Relaxed structures: CuAlSe2

In CuAlSe2, every Cu atom was replaced by Li or Au. Each began in the structure of CuAlSe2, and the atoms and the lattice relaxed within its symmetry.

AuAlSe2 (I-42d), unstable to distortion according to a learned potential, relaxed in r2SCAN:
{"group": "I-42d", "cell": {"a": 5.897, "c": 11.141}, "sites": [["Al", "4b", 0, 0, 0.5], ["Au", "4a", 0, 0, 0], ["Se", "8d", 0.2191, 0.75, 0.625]]}
